Relaxed structures from a DFT study of S on O's site in SnO2 (P42/mnm)

They can include metastable forms and reference structures, such as a clean host or a free molecule. Learned potentials proposed many of the starting structures, and made any amorphous part.

A periodic cell (O95SSn48, charge +2), relaxed in r2SCAN:
144
Lattice="-9.5187 -9.5187 0 9.5187 -9.5187 0 0 -9.5187 9.6027" pbc="T T T"
O -1.477 -15.722 0
O 3.252 -15.733 0
Sn 0.01 -14.301 0
Sn -4.777 -14.25 0
O -3.275 -12.857 0
O 1.477 -12.874 0
O 7.86 -11.053 -0.001
O 3.292 -10.985 0
O -1.487 -10.945 0
O -6.646 -10.222 -0.001
Sn 9.22 -9.694 0
Sn 0.006 -9.511 0
Sn 4.748 -9.533 0
Sn -4.59 -9.392 0
S -7.592 -8.841 0.001
O 1.464 -8.056 0
O 6.25 -8.109 0
O -3.157 -8.043 0
O -1.463 -6.155 0
O 3.281 -6.162 0
Sn -4.772 -4.775 0
Sn 0.003 -4.744 0
O -3.312 -3.38 0
O 1.531 -3.245 0
O -0.898 -18.083 1.585
Sn -2.404 -16.64 1.595
O 0.92 -15.305 1.579
O -3.877 -15.191 1.593
O -0.893 -13.367 1.596
O 3.835 -13.377 1.614
O -5.677 -13.232 1.572
Sn 7.068 -11.965 1.64
Sn -2.369 -11.919 1.589
Sn 2.374 -11.912 1.591
O -8.809 -10.631 1.648
O -3.921 -10.517 1.56
O 0.907 -10.467 1.591
O 5.641 -10.488 1.604
O -0.893 -8.561 1.597
O 3.851 -8.572 1.59
O -5.451 -8.425 1.646
Sn -2.34 -7.101 1.623
Sn 2.383 -7.127 1.585
O -3.874 -5.723 1.615
O 0.931 -5.649 1.599
O -0.892 -3.797 1.607
Sn 2.514 -16.584 1.724
Sn -7.253 -11.933 1.7
O -1.526 -20.464 3.208
Sn -0.02 -19.036 3.216
O -3.287 -17.605 3.184
O 1.524 -17.633 3.207
O -6.237 -15.696 3.178
O -1.466 -15.733 3.184
Sn -4.771 -14.253 3.192
Sn 0.007 -14.303 3.195
Sn 4.773 -14.268 3.231
O 1.473 -12.862 3.184
O 6.233 -12.867 3.244
O -3.293 -12.828 3.184
O 3.284 -10.958 3.182
O -6.294 -10.901 3.179
O -1.488 -10.945 3.173
Sn -4.728 -9.527 3.214
Sn -0.005 -9.519 3.186
Sn 4.756 -9.519 3.191
O -3.231 -8.104 3.214
O 1.465 -8.08 3.167
O -1.474 -6.18 3.223
Sn -0.012 -4.768 3.222
O 3.3 -15.674 3.309
O -8.047 -12.881 3.281
Sn 2.369 -7.165 4.75
O -0.911 -22.861 4.823
Sn -2.367 -21.411 4.824
Sn 2.379 -21.4 4.838
O 0.892 -19.983 4.815
O -5.658 -18.099 4.793
O -0.894 -18.085 4.803
O 3.86 -18.099 4.81
Sn -2.385 -16.661 4.784
Sn 7.134 -16.661 4.818
O 0.895 -15.251 4.793
O -3.846 -15.213 4.774
O 5.673 -15.212 4.828
O -5.656 -13.3 4.784
O -0.911 -13.343 4.779
O 3.863 -13.3 4.818
Sn -2.367 -11.893 4.778
Sn 2.379 -11.881 4.764
O -3.868 -10.481 4.802
O 0.893 -10.464 4.787
O 5.65 -10.482 4.8
O -0.895 -8.567 4.799
O 0.895 -5.733 4.809
Sn 2.369 -16.683 4.853
O -6.219 -15.674 6.293
O 1.471 -12.882 6.321
Sn 0.007 -23.821 6.407
O 1.474 -22.381 6.418
O -1.488 -20.462 6.429
O 3.285 -20.477 6.42
Sn -4.728 -19.046 6.388
Sn -0.005 -19.038 6.416
Sn 4.757 -19.038 6.411
O -3.231 -17.624 6.389
O 1.465 -17.598 6.435
O 6.231 -17.605 6.418
O -1.474 -15.699 6.379
O 3.282 -15.696 6.424
O 8.053 -15.733 6.418
Sn -4.746 -14.269 6.371
Sn -0.012 -14.287 6.38
Sn 4.747 -14.253 6.41
O -3.286 -12.867 6.358
O 6.226 -12.828 6.418
O -1.525 -10.946 6.395
O 3.224 -10.901 6.423
Sn -0.02 -9.517 6.386
O 1.524 -8.115 6.395
Sn -7.005 -16.585 7.878
Sn 2.265 -11.933 7.902
O 0.92 -24.824 8.023
O -0.893 -22.885 8.006
O 3.835 -22.895 7.988
Sn -2.369 -21.438 8.013
Sn 2.374 -21.431 8.011
O -3.922 -20.037 8.042
O 0.907 -19.986 8.011
O 5.642 -20.006 7.998
O -0.893 -18.079 8.005
O 3.851 -18.091 8.012
O 8.62 -18.084 8.017
O -5.451 -17.943 7.957
Sn -2.34 -16.62 7.979
Sn 2.383 -16.646 8.017
Sn 7.114 -16.64 8.007
O -3.874 -15.242 7.987
O 0.931 -15.168 8.003
O 5.642 -15.191 8.009
O -0.892 -13.316 7.995
O 3.841 -13.232 8.03
Sn -2.451 -11.965 7.962
O 0.712 -10.629 7.954

A periodic cell (O95SSn48, charge +4), relaxed in r2SCAN:
144
Lattice="-9.5187 -9.5187 0 9.5187 -9.5187 0 0 -9.5187 9.6027" pbc="T T T"
S 0.044 -17.901 0
O 3.189 -15.831 0
O -1.491 -15.69 0
Sn -4.739 -14.287 0
Sn 4.704 -14.304 0
Sn -0.023 -14.231 0
O 6.153 -12.868 0
O -3.33 -12.805 0
O 1.456 -12.837 0
O -1.494 -10.954 0
O 3.301 -10.978 0
O 7.864 -10.959 0
O -6.299 -10.942 0.001
Sn -4.79 -9.494 0
Sn -0.019 -9.506 0
Sn 4.721 -9.489 0
O -3.365 -8.04 0
O 1.425 -8.025 0
O 6.203 -8.033 0.001
O -1.532 -6.188 0
O 3.292 -6.172 0
Sn -0.07 -4.801 0
O 1.318 -3.094 0
Sn 0.267 -1.322 0
O -0.835 -17.989 1.342
Sn -2.461 -16.578 1.602
O -3.863 -15.164 1.618
O 0.89 -15.25 1.582
O -5.66 -13.378 1.589
O 3.785 -13.406 1.605
O -0.946 -13.35 1.607
Sn -2.407 -11.876 1.599
Sn 2.367 -11.888 1.588
Sn 6.999 -11.934 1.625
O -3.91 -10.43 1.604
O 0.907 -10.439 1.583
O 5.639 -10.433 1.59
O -5.809 -8.604 1.593
O -0.955 -8.577 1.587
O 3.829 -8.554 1.6
Sn -2.411 -7.141 1.604
Sn 2.365 -7.109 1.583
O -3.913 -5.722 1.601
O 0.919 -5.616 1.581
O -0.906 -3.72 1.569
Sn 2.447 -16.536 1.743
Sn -6.968 -11.92 1.716
O -8.486 -10.509 1.788
O -1.486 -20.428 3.139
O -3.251 -17.61 3.175
O 1.402 -17.558 3.191
O -6.236 -15.703 3.18
O -1.449 -15.746 3.185
Sn -4.76 -14.269 3.233
Sn -0.029 -14.261 3.209
Sn 4.766 -14.268 3.217
O -8.016 -12.843 3.225
O -3.321 -12.798 3.204
O 1.446 -12.842 3.171
O 6.206 -12.824 3.239
O 3.303 -10.976 3.176
O -1.483 -10.94 3.188
Sn -4.763 -9.487 3.23
Sn -0.016 -9.509 3.162
Sn 4.736 -9.496 3.192
O -3.325 -8.044 3.208
O 1.419 -8.041 3.162
O -1.481 -6.176 3.18
Sn -0.014 -4.721 3.196
Sn 0.023 -19.07 3.277
O 3.308 -15.706 3.31
O -6.167 -10.966 3.291
Sn 2.373 -11.913 4.748
Sn 2.334 -7.13 4.737
O -0.928 -22.823 4.789
Sn -2.382 -21.369 4.813
O -3.827 -19.919 4.778
O -0.919 -18.102 4.805
O 3.805 -18.087 4.817
Sn -2.371 -16.645 4.803
Sn 7.148 -16.645 4.8
O -3.826 -15.205 4.797
O 0.882 -15.199 4.806
O 5.693 -15.205 4.807
O -5.68 -13.344 4.812
O -0.929 -13.304 4.814
O 3.839 -13.344 4.791
Sn -2.382 -11.851 4.791
O 0.923 -10.45 4.751
O -3.827 -10.401 4.826
O -0.918 -8.583 4.798
O 3.805 -8.567 4.787
O 0.881 -5.681 4.797
Sn 2.373 -21.431 4.856
O 0.923 -19.969 4.852
Sn 2.334 -16.648 4.867
O -6.212 -15.706 6.294
O 3.351 -10.966 6.312
Sn 0.024 -9.552 6.326
Sn -0.029 -23.779 6.395
O 1.446 -22.361 6.433
O -1.483 -20.458 6.416
O 3.303 -20.494 6.428
Sn -4.763 -19.006 6.374
Sn -0.016 -19.028 6.441
Sn 4.736 -19.014 6.411
O -3.326 -17.562 6.395
O 1.419 -17.56 6.442
O 6.266 -17.609 6.428
O -1.481 -15.694 6.423
O 3.283 -15.703 6.424
O 8.07 -15.747 6.419
Sn -4.753 -14.268 6.387
Sn 4.759 -14.27 6.371
Sn -0.015 -14.24 6.408
O -3.313 -12.824 6.364
O 1.502 -12.843 6.378
O 6.198 -12.798 6.399
O 1.403 -8.041 6.413
O -1.487 -10.909 6.464
O 1.034 -10.508 7.816
Sn -7.072 -16.536 7.86
Sn 2.551 -11.92 7.887
O 0.89 -24.768 8.021
O -0.946 -22.868 7.996
O 3.785 -22.925 7.999
Sn -2.407 -21.395 8.005
Sn 2.367 -21.406 8.015
O 0.907 -19.958 8.02
O 5.639 -19.951 8.013
O -3.91 -19.949 8
O -5.809 -18.123 8.011
O -0.955 -18.096 8.016
O 3.829 -18.073 8.004
Sn -2.411 -16.659 8
Sn 2.365 -16.628 8.021
Sn 7.057 -16.578 8.001
O -3.914 -15.24 8.002
O 5.656 -15.164 7.986
O 0.918 -15.135 8.023
O 3.859 -13.378 8.014
O -0.906 -13.238 8.035
Sn -2.52 -11.934 7.978
O 8.68 -17.992 8.264

A periodic cell (O95SSn48, charge +1, atomic moments summing to 0.7 μB), relaxed in r2SCAN:
144
Lattice="-9.5187 -9.5187 0 9.5187 -9.5187 0 0 -9.5187 9.6027" pbc="T T T"
O -1.418 -15.756 -0.001
O 3.319 -15.683 0
Sn -4.758 -14.263 0
Sn 0.005 -14.262 0
Sn 4.762 -14.267 0
O -3.291 -12.827 0
O 1.472 -12.832 0
O 7.894 -11.102 0
O -1.46 -10.967 0
O 3.311 -10.989 0
O -6.284 -10.877 0.001
Sn 9.245 -9.749 0
Sn -4.729 -9.505 0.001
Sn -0.001 -9.513 0
Sn 4.752 -9.526 0
O -3.291 -8.055 0
O 1.458 -8.061 0
O 6.227 -8.081 0.001
O -1.484 -6.19 0
O 3.306 -6.192 0
Sn -0.012 -4.758 0
O -3.332 -3.344 0
O 1.45 -3.301 0
O -0.967 -18.152 1.595
Sn -2.39 -16.651 1.598
O -3.833 -15.193 1.591
O 0.957 -15.191 1.604
O -0.916 -13.356 1.601
O 3.828 -13.368 1.629
O -5.67 -13.317 1.589
Sn 7.071 -11.959 1.646
Sn -7.154 -11.897 1.602
Sn -2.377 -11.898 1.595
Sn 2.38 -11.897 1.606
O -8.702 -10.534 1.607
O -3.85 -10.454 1.599
O 5.664 -10.466 1.606
O 0.919 -10.45 1.595
O -0.925 -8.584 1.596
O 3.84 -8.586 1.594
O -5.61 -8.518 1.622
Sn -2.381 -7.131 1.608
Sn 2.383 -7.127 1.583
O -3.869 -5.7 1.627
O 0.916 -5.679 1.594
O -0.939 -3.831 1.605
Sn 2.53 -16.499 1.741
O -1.479 -20.484 3.2
Sn 0.007 -19.027 3.204
O -3.301 -17.583 3.198
O 1.488 -17.562 3.217
O -6.22 -15.717 3.175
O -1.434 -15.747 3.186
Sn -4.758 -14.263 3.186
Sn -0.002 -14.272 3.21
Sn 4.785 -14.248 3.243
O -8.049 -12.836 3.206
O -3.289 -12.818 3.192
O 1.461 -12.827 3.209
O -1.454 -10.959 3.183
O 3.298 -10.966 3.204
O -6.254 -10.926 3.183
Sn -4.748 -9.52 3.212
Sn -0.003 -9.516 3.191
Sn 4.756 -9.512 3.198
O -3.287 -8.07 3.214
O 1.451 -8.071 3.16
O -1.464 -6.199 3.204
Sn 0.001 -4.755 3.199
O 3.338 -15.672 3.342
O 6.217 -12.83 3.252
Sn 2.356 -7.157 4.738
O -0.922 -22.86 4.8
Sn -2.361 -21.392 4.824
Sn 2.379 -21.404 4.796
O 0.917 -19.956 4.806
O -5.681 -18.103 4.792
O -0.91 -18.101 4.802
O 3.838 -18.105 4.811
Sn -2.373 -16.653 4.794
Sn 7.146 -16.653 4.809
O -3.817 -15.19 4.771
O 0.913 -15.213 4.81
O 5.702 -15.19 4.832
O -5.66 -13.311 4.773
O -0.92 -13.343 4.802
O 3.858 -13.311 4.831
Sn -2.359 -11.875 4.779
Sn 2.378 -11.886 4.807
O -3.842 -10.45 4.804
O 0.917 -10.438 4.798
O 5.674 -10.45 4.8
O -0.91 -8.583 4.801
O 0.912 -5.692 4.793
Sn 2.357 -16.677 4.865
O -6.18 -15.672 6.26
Sn -0.005 -23.787 6.392
O 1.46 -22.344 6.394
O -1.456 -20.476 6.42
O 3.299 -20.485 6.399
Sn -4.751 -19.038 6.392
Sn -0.003 -19.034 6.413
Sn 4.757 -19.031 6.405
O -3.29 -17.588 6.391
O 1.451 -17.59 6.443
O 6.217 -17.582 6.405
O -1.464 -15.719 6.398
O 3.3 -15.718 6.428
O 8.084 -15.745 6.417
Sn 0.001 -14.274 6.404
Sn 4.761 -14.264 6.417
Sn -4.733 -14.248 6.36
O -3.3 -12.831 6.351
O 1.469 -12.836 6.398
O 6.229 -12.817 6.412
O -1.476 -10.968 6.404
O 3.264 -10.926 6.42
Sn 0.007 -9.508 6.399
O 1.487 -8.041 6.385
Sn -6.993 -16.495 7.861
O 0.956 -24.705 7.996
O -0.918 -22.873 8.002
O 3.828 -22.887 7.974
Sn -2.378 -21.415 8.008
Sn 2.38 -21.415 7.997
O -3.852 -19.972 8.004
O 0.919 -19.968 8.008
O 5.664 -19.985 7.997
O 8.548 -18.155 8.008
O -0.925 -18.103 8.008
O 3.84 -18.105 8.01
O -5.618 -18.039 7.985
Sn 7.129 -16.651 8.004
Sn -2.381 -16.649 7.995
Sn 2.383 -16.646 8.02
O -3.869 -15.218 7.976
O 0.916 -15.198 8.009
O 5.686 -15.193 8.012
O -0.939 -13.35 7.998
O 3.849 -13.317 8.014
Sn -2.447 -11.96 7.957
Sn 2.366 -11.897 8.002
O 0.82 -10.531 7.997
S -7.968 -17.806 9.601

A periodic cell (O95SSn48, charge +3, atomic moments summing to 0.8 μB), relaxed in r2SCAN:
144
Lattice="-9.5187 -9.5187 0 9.5187 -9.5187 0 0 -9.5187 9.6027" pbc="T T T"
O -1.428 -15.814 0.005
O 3.206 -15.83 0.002
Sn 0.014 -14.301 0.004
O 1.472 -12.871 0.001
O -6.174 -11.008 0.002
O -1.443 -11.001 0.001
O 3.322 -11.026 0.002
Sn 4.743 -9.578 0
Sn -4.72 -9.538 0.005
Sn 0.008 -9.529 0.008
O -3.318 -8.059 0.005
O 1.48 -8.081 0.002
O -1.464 -6.207 0.004
Sn -4.786 -4.8 0.004
Sn 0.019 -4.777 0.003
O 1.452 -3.277 0.022
O -1.472 -1.595 0.017
S -8.228 -9.245 0.255
O -8.413 -10.247 1.523
O 0.898 -15.304 1.596
O -3.881 -15.179 1.568
O -5.658 -13.366 1.622
O -0.923 -13.409 1.601
O 3.808 -13.412 1.603
Sn -7.068 -11.957 1.605
Sn 7.089 -12.006 1.628
Sn -2.362 -11.915 1.603
Sn 2.376 -11.92 1.602
O -3.83 -10.46 1.608
O 0.932 -10.466 1.592
O 5.744 -10.442 1.593
O -5.692 -8.609 1.605
O -0.927 -8.603 1.59
O 3.906 -8.572 1.57
Sn -2.371 -7.143 1.596
Sn 2.4 -7.141 1.581
O -3.877 -5.722 1.602
O 0.951 -5.675 1.604
O -0.93 -3.86 1.594
Sn 2.44 -16.63 1.713
Sn -2.435 -16.515 1.696
O -1.056 -18.043 1.822
O -1.402 -20.525 3.159
O 1.448 -17.602 3.239
O -3.356 -17.52 3.235
O -6.196 -15.737 3.176
Sn -4.753 -14.273 3.224
Sn 0.013 -14.283 3.224
Sn 4.762 -14.29 3.217
O -8.1 -12.753 3.179
O -3.287 -12.833 3.201
O 1.468 -12.848 3.196
O 6.208 -12.838 3.239
O -6.214 -10.968 3.196
O -1.434 -10.987 3.19
O 3.331 -10.99 3.178
Sn -4.738 -9.537 3.214
Sn 0.002 -9.521 3.175
Sn 4.774 -9.522 3.197
O -3.308 -8.071 3.184
O 1.473 -8.085 3.157
O -1.458 -6.207 3.186
Sn 0.011 -4.763 3.194
Sn -0.042 -19.008 3.3
O -1.471 -15.689 3.27
O 3.311 -15.738 3.272
Sn 2.38 -7.166 4.734
O -0.893 -22.854 4.786
Sn -2.351 -21.415 4.815
Sn 2.387 -21.4 4.806
O -3.796 -19.954 4.788
O 0.925 -19.952 4.827
O 3.833 -18.141 4.808
O -3.828 -15.184 4.808
O 0.931 -15.229 4.812
O 5.679 -15.205 4.804
O -5.689 -13.333 4.792
O -0.903 -13.349 4.818
O 3.826 -13.348 4.791
Sn -2.345 -11.89 4.791
Sn 2.389 -11.894 4.791
O -3.807 -10.443 4.816
O 0.948 -10.438 4.766
O -0.907 -8.593 4.785
O 3.832 -8.619 4.798
Sn -2.382 -7.146 4.766
O 0.942 -5.692 4.787
O -0.951 -18.109 4.872
Sn -2.404 -16.652 4.852
Sn 2.386 -16.684 4.861
O -6.181 -15.701 6.285
O 8.041 -15.659 6.331
Sn 0.019 -23.794 6.381
O 1.469 -22.357 6.402
O -1.432 -20.51 6.417
O 3.326 -20.503 6.423
Sn -4.754 -19.06 6.396
Sn 4.782 -19.04 6.412
O -3.335 -17.579 6.434
O 1.471 -17.607 6.443
O 6.182 -17.53 6.383
O -1.468 -15.725 6.429
O 3.317 -15.739 6.426
Sn -4.748 -14.253 6.386
Sn 0.015 -14.293 6.407
Sn 4.74 -14.255 6.379
O -3.307 -12.828 6.372
O 1.444 -12.81 6.391
O 6.225 -12.831 6.405
O -1.437 -10.985 6.431
O 3.309 -10.976 6.397
Sn 0.037 -9.538 6.358
O 1.497 -8.065 6.397
Sn 0.003 -19.043 6.455
O 8.549 -17.959 7.787
Sn -7.008 -16.561 7.854
Sn 7.092 -16.497 7.905
O 0.915 -24.824 8.012
O -0.918 -22.929 8.006
O 3.796 -22.935 8.004
Sn -2.365 -21.431 8.003
Sn 2.377 -21.435 8.004
O -3.831 -19.967 8
O 0.933 -19.986 8.025
O 5.752 -19.961 8.018
O -5.729 -18.131 8.025
O -0.931 -18.121 8.029
O 3.9 -18.095 8.033
Sn -2.378 -16.66 8.018
Sn 2.395 -16.662 8.021
O -3.894 -15.243 8.001
O 0.946 -15.198 8.008
O 5.631 -15.172 8.018
O -0.917 -13.379 8.011
O 3.821 -13.336 7.984
Sn -2.403 -11.996 7.975
Sn 2.366 -11.903 7.99
O 0.9 -10.454 7.989
O -3.296 -22.353 9.601
Sn 8.389 -18.734 9.573
O 6.478 -17.762 9.592
O 3.313 -15.719 9.601
Sn 4.715 -14.226 9.59
O -3.342 -12.869 9.596

A periodic cell (O95SSn48, charge +6), relaxed in r2SCAN:
144
Lattice="-9.5187 -9.5187 0 9.5187 -9.5187 0 0 -9.5187 9.6027" pbc="T T T"
S -0.28 -17.352 -0.001
O -1.182 -16.016 -0.001
O 3.198 -15.837 0
Sn 4.712 -14.309 0
Sn -4.784 -14.226 0
Sn 0.111 -14.159 0
O 6.16 -12.87 0
O -3.328 -12.795 0
O 1.523 -12.797 0
O -6.179 -10.978 0
O -1.441 -10.994 0
O 3.303 -10.963 0
O 7.74 -10.814 0
Sn -4.734 -9.509 0
Sn 0.003 -9.507 0
Sn 4.684 -9.487 0
O -3.329 -8.052 0
O 1.437 -8.004 0
O 6.173 -7.991 0
O -1.546 -6.17 0
O 3.287 -6.151 0
Sn -0.017 -4.901 0
O 1.493 -3.244 0
Sn 0.068 -1.82 0
O -0.88 -17.979 1.265
O -0.8 -3.558 1.446
O 0.914 -15.29 1.557
O -3.82 -15.122 1.581
O -5.656 -13.358 1.624
O -0.962 -13.44 1.565
O 3.814 -13.391 1.609
Sn -2.385 -11.891 1.597
Sn 2.395 -11.873 1.605
Sn 6.946 -11.899 1.624
O -8.547 -10.464 1.565
O -3.861 -10.432 1.614
O 0.933 -10.432 1.59
O 5.604 -10.402 1.607
O -5.758 -8.617 1.588
O -0.931 -8.573 1.591
O 3.861 -8.521 1.612
Sn -2.402 -7.153 1.602
Sn 2.379 -7.107 1.595
O -3.916 -5.742 1.598
O 0.909 -5.638 1.618
Sn -2.621 -16.666 1.704
Sn 2.502 -16.567 1.745
Sn -6.948 -11.857 1.689
O -1.478 -20.422 3.119
O -1.453 -15.802 3.145
O -1.473 -6.127 3.149
Sn 0.079 -19.114 3.231
O 1.416 -17.576 3.159
O -6.214 -15.7 3.185
Sn -4.745 -14.255 3.239
Sn -0.023 -14.296 3.196
Sn 4.786 -14.279 3.217
O 1.442 -12.86 3.159
O -8.036 -12.789 3.188
O -3.287 -12.811 3.205
O 6.249 -12.848 3.232
O -1.444 -10.966 3.183
O 3.292 -10.983 3.199
Sn -4.736 -9.497 3.223
Sn -0.001 -9.511 3.176
Sn 4.692 -9.513 3.228
O -3.289 -8.053 3.21
O 1.445 -8.054 3.171
Sn 0.004 -4.686 3.199
O -3.297 -17.647 3.27
O 3.311 -15.7 3.314
O -6.196 -10.932 3.286
Sn 2.339 -7.132 4.742
O -0.917 -22.835 4.8
Sn 2.368 -21.455 4.845
Sn -2.361 -21.367 4.815
O 0.932 -19.989 4.833
O -5.716 -18.09 4.815
O -0.882 -18.111 4.772
O 3.802 -18.091 4.788
Sn -2.323 -16.641 4.837
O -3.797 -15.207 4.791
O 0.879 -15.206 4.807
O 5.722 -15.206 4.812
O -5.667 -13.34 4.818
O -0.918 -13.317 4.803
O 3.852 -13.34 4.786
Sn 2.368 -11.937 4.758
Sn -2.362 -11.849 4.788
O 0.931 -10.471 4.77
O -3.834 -10.433 4.82
O 5.685 -10.433 4.784
O -0.882 -8.593 4.831
Sn -2.323 -7.123 4.766
O 0.879 -5.688 4.796
Sn 2.34 -16.65 4.861
O 6.221 -17.646 6.332
O -6.209 -15.7 6.289
O 3.322 -10.932 6.317
Sn -0.024 -23.814 6.407
O 1.442 -22.378 6.444
O -1.444 -20.484 6.42
O 3.293 -20.502 6.405
Sn -4.736 -19.016 6.38
Sn -0.001 -19.029 6.427
Sn 4.692 -19.031 6.375
O -3.29 -17.572 6.393
O 1.445 -17.572 6.433
O 3.305 -15.7 6.418
Sn -4.733 -14.279 6.386
Sn 4.773 -14.256 6.364
Sn 0.004 -14.205 6.404
O -3.27 -12.848 6.371
O 1.483 -12.789 6.415
O 6.231 -12.811 6.398
Sn 0.079 -9.596 6.371
O 1.416 -8.059 6.445
O 8.066 -15.803 6.459
O -1.473 -15.645 6.454
O -1.478 -10.904 6.484
Sn 6.897 -16.666 7.899
Sn -7.017 -16.567 7.859
Sn 2.571 -11.857 7.915
O 0.915 -24.808 8.046
O -0.963 -22.959 8.038
O 3.813 -22.91 7.995
Sn -2.385 -21.409 8.006
Sn 2.395 -21.392 7.998
O -3.861 -19.951 7.989
O 0.933 -19.95 8.012
O 5.604 -19.92 7.997
O -5.759 -18.136 8.016
O -0.931 -18.092 8.013
O 3.861 -18.04 7.992
Sn -2.402 -16.671 8.001
Sn 2.379 -16.626 8.009
O -3.916 -15.26 8.006
O 0.908 -15.156 7.985
O 5.698 -15.122 8.022
O 3.863 -13.358 7.98
Sn -2.573 -11.899 7.979
O 0.972 -10.465 8.038
O -0.8 -13.076 8.159
O 8.636 -17.982 8.34

A periodic cell (O95SSn48, charge +5, atomic moments summing to 0.8 μB), relaxed in r2SCAN:
144
Lattice="-9.5187 -9.5187 0 9.5187 -9.5187 0 0 -9.5187 9.6027" pbc="T T T"
S 0.032 -17.942 -0.001
O 3.178 -15.817 0
O -1.508 -15.682 0
Sn 4.695 -14.305 0
Sn -4.777 -14.236 0
Sn -0.015 -14.233 0
O -3.318 -12.8 0
O 1.476 -12.85 0
O -6.221 -10.939 0
O -1.495 -10.938 0
O 3.273 -10.947 0
O 7.747 -10.817 -0.001
Sn -4.753 -9.489 0
Sn -0.019 -9.496 0
Sn 4.695 -9.472 0
O -3.329 -8.046 0
O 1.417 -7.997 0
O 6.207 -8.046 0
O -1.572 -6.156 0
O 3.24 -6.12 0
Sn -0.011 -4.936 0
O -3.346 -3.372 0
O 1.515 -3.284 0
Sn 0.058 -1.907 0
O -0.805 -17.978 1.287
O -0.793 -3.554 1.43
Sn -2.5 -16.552 1.595
O 0.881 -15.285 1.571
O -3.906 -15.159 1.603
O 3.816 -13.373 1.607
O -5.644 -13.329 1.617
O -0.925 -13.34 1.603
Sn -2.396 -11.873 1.599
Sn 2.365 -11.877 1.589
Sn 6.934 -11.898 1.622
O -8.578 -10.534 1.589
O -3.892 -10.424 1.617
O 0.897 -10.434 1.589
O 5.571 -10.434 1.598
O -5.766 -8.583 1.591
O -0.937 -8.547 1.596
O 3.841 -8.52 1.601
Sn -2.415 -7.138 1.615
Sn 2.374 -7.107 1.593
O -3.941 -5.745 1.601
O 0.883 -5.655 1.632
Sn 2.47 -16.54 1.745
Sn -6.946 -11.856 1.695
O -1.502 -20.422 3.116
Sn 0.053 -19.116 3.233
O -3.237 -17.613 3.165
O 1.423 -17.599 3.161
O -6.257 -15.678 3.19
O -1.453 -15.732 3.159
Sn -4.761 -14.257 3.234
Sn -0.017 -14.258 3.198
Sn 4.771 -14.271 3.22
O 1.465 -12.852 3.171
O 6.256 -12.862 3.229
O -8.016 -12.803 3.201
O -3.298 -12.804 3.208
O -1.485 -10.923 3.194
O 3.281 -10.946 3.181
Sn -4.745 -9.475 3.232
Sn -0.017 -9.5 3.179
Sn 4.721 -9.473 3.202
O 1.438 -8.058 3.171
O -3.288 -8.047 3.228
O -1.496 -6.109 3.167
Sn 0.001 -4.681 3.209
O 3.283 -15.68 3.315
O -6.209 -10.901 3.287
Sn 2.379 -11.907 4.75
Sn 2.324 -7.13 4.744
O -0.905 -22.795 4.792
Sn -2.379 -21.361 4.812
O 0.91 -19.99 4.833
O -5.694 -18.054 4.795
O -0.886 -18.092 4.765
O 3.823 -18.055 4.807
Sn -2.344 -16.634 4.791
O -3.828 -15.213 4.79
O 0.867 -15.203 4.802
O 5.69 -15.213 4.812
O -5.657 -13.313 4.814
O -0.906 -13.277 4.811
O 3.862 -13.313 4.788
Sn -2.379 -11.843 4.79
O 0.909 -10.472 4.77
O -3.84 -10.411 4.833
O 5.678 -10.411 4.769
O -0.885 -8.573 4.838
Sn -2.343 -7.115 4.811
O 0.867 -5.685 4.801
Sn 2.38 -21.425 4.853
Sn 2.324 -16.648 4.859
O -6.236 -15.68 6.288
O 3.309 -10.901 6.316
Sn -0.017 -23.777 6.405
O 1.465 -22.371 6.431
O 3.282 -20.465 6.422
O -1.485 -20.442 6.409
Sn -4.745 -18.994 6.37
Sn -0.017 -19.019 6.423
Sn 4.721 -18.991 6.4
O -3.289 -17.565 6.374
O 1.438 -17.576 6.431
O 6.281 -17.612 6.437
O 3.262 -15.678 6.413
O 8.066 -15.732 6.444
O -1.496 -15.628 6.435
Sn -4.748 -14.271 6.383
Sn 4.758 -14.257 6.368
Sn 0.001 -14.2 6.393
O -3.264 -12.862 6.373
O 1.503 -12.803 6.401
O 6.221 -12.804 6.394
Sn 0.053 -9.598 6.37
O 1.425 -8.082 6.442
O -1.502 -10.903 6.486
Sn -7.049 -16.54 7.858
Sn 2.572 -11.856 7.908
O 0.881 -24.803 8.031
O -0.925 -22.858 7.999
O 3.815 -22.892 7.995
Sn -2.396 -21.391 8.003
Sn 2.365 -21.396 8.013
O 0.898 -19.952 8.013
O 5.572 -19.953 8.005
O -3.892 -19.942 7.985
O -5.766 -18.102 8.012
O -0.937 -18.066 8.006
O 3.84 -18.039 8.002
Sn -2.415 -16.657 7.988
Sn 2.374 -16.625 8.009
Sn 7.018 -16.552 8.007
O -3.941 -15.264 8.002
O 0.882 -15.174 7.97
O 5.613 -15.159 7.999
O 3.875 -13.329 7.986
Sn -2.585 -11.898 7.98
O 0.94 -10.535 8.014
O -0.793 -13.073 8.173
O 8.712 -17.979 8.315
